Relaxed structures: Nb2O5

One point defect at a time was put into Nb2O5: O vacancy (site 3 of 3); F interstitial; H interstitial. The perfect cell has 28 atoms. Its lattice was held, and the atoms relaxed.

A neutral O vacancy (site 3 of 3) in Nb2O5 (Pbam), 28-atom cell, relaxed in r2SCAN:
{"group": "C2/m", "cell": {"a": 10.967, "b": 7.092, "c": 12.377, "beta": 90.0}, "sites": [["Nb", "4i", 0.0734, 0.5, 0.8604], ["Nb", "4i", 0.095, 0, 0.822], ["Nb", "4i", 0.1555, 0.5, 0.3732], ["Nb", "4i", 0.1778, 0, 0.3579], ["O", "2b", 0, 0.5, 0], ["O", "4i", 0.0568, 0.5, 0.2293], ["O", "4i", 0.059, 0, 0.2232], ["O", "4i", 0.1921, 0, 0.6971], ["O", "4i", 0.196, 0.5, 0.7407], ["O", "4i", 0.2233, 0.5, 0.5153], ["O", "8j", 0.106, 0.2411, 0.3876], ["O", "8j", 0.1224, 0.2329, 0.8892]]}

A neutral O vacancy (site 3 of 3) in Nb2O5 (Pbam), 28-atom cell, relaxed in PBEsol:
{"group": "C2/m", "cell": {"a": 11.316, "b": 7.095, "c": 12.081, "beta": 90.0}, "sites": [["Nb", "4i", 0.0788, 0.5, 0.8606], ["Nb", "4i", 0.0994, 0, 0.8245], ["Nb", "4i", 0.1524, 0.5, 0.3744], ["Nb", "4i", 0.1736, 0, 0.3571], ["O", "2b", 0, 0.5, 0], ["O", "4i", 0.0419, 0.5, 0.2373], ["O", "4i", 0.0459, 0, 0.233], ["O", "4i", 0.2062, 0, 0.7063], ["O", "4i", 0.2083, 0.5, 0.7492], ["O", "4i", 0.2259, 0.5, 0.5163], ["O", "8j", 0.1078, 0.2411, 0.392], ["O", "8j", 0.1213, 0.2329, 0.894]]}

A neutral F interstitial in Nb2O5 (Pbam), 28-atom cell, spin-polarized, relaxed in r2SCAN:
29
Lattice="0 -3.5461 -5.4834 0 -3.5461 5.4834 -12.3771 0 0" pbc="T T T"
O -7.632 -3.597 -4.334
O -1.367 -3.578 -3.981
O -6.236 -5.319 -2.74
O -8.923 -1.773 -2.335
O -9.097 -5.319 -2.237
Nb -4.387 -1.773 -1.87
Nb -4.761 -5.319 -1.605
O -10.984 -3.529 -1.545
O -4.728 -3.465 -1.144
Nb -10.482 -1.773 -1.035
Nb -10.653 -5.319 -0.86
O -2.864 -5.319 -0.49
O -2.865 -1.773 -0.45
O -12.36 -1.773 -0.085
O -12.361 -5.319 -0.011
F -6.076 -5.319 -0.021
O -9.51 -5.319 0.493
O -9.529 -1.773 0.474
Nb -1.707 -5.319 0.851
O -7.632 -3.495 1.149
Nb -2.029 -1.773 1.126
O -1.367 -3.514 1.502
Nb -7.711 -5.319 1.733
Nb -7.974 -1.773 1.844
O -3.234 -5.319 2.228
O -3.482 -1.773 2.37
O -6.134 -5.319 2.738
O -10.984 -3.563 3.939
O -4.728 -3.627 4.34

A neutral F interstitial in Nb2O5 (Pbam), 28-atom cell, spin-polarized, relaxed in PBEsol:
29
Lattice="0 -3.5475 -5.658 0 -3.5475 5.658 -12.0813 0 0" pbc="T T T"
O -7.484 -3.57 -4.368
O -1.294 -3.556 -4.189
O -8.891 -5.321 -2.291
O -8.84 -1.774 -2.329
Nb -4.273 -1.774 -2.02
Nb -4.592 -5.321 -1.7
O -10.745 -3.535 -1.518
O -4.579 -3.457 -1.305
Nb -10.341 -5.321 -0.889
Nb -10.416 -1.774 -0.866
O -2.825 -5.321 -0.534
O -2.836 -1.774 -0.471
O -12.063 -5.321 -0.063
F -5.779 -5.321 -0.143
O -0.02 -1.774 0.057
O -9.267 -5.321 0.53
O -9.297 -1.774 0.536
Nb -1.681 -5.321 0.824
Nb -1.93 -1.774 1.066
O -7.484 -3.525 1.29
O -1.294 -3.539 1.469
Nb -7.685 -5.321 1.929
Nb -7.784 -1.774 1.93
O -3.076 -5.321 2.269
O -3.279 -1.774 2.423
O -5.997 -5.321 2.795
O -6.057 -1.774 2.777
O -10.745 -3.56 4.14
O -4.579 -3.638 4.353
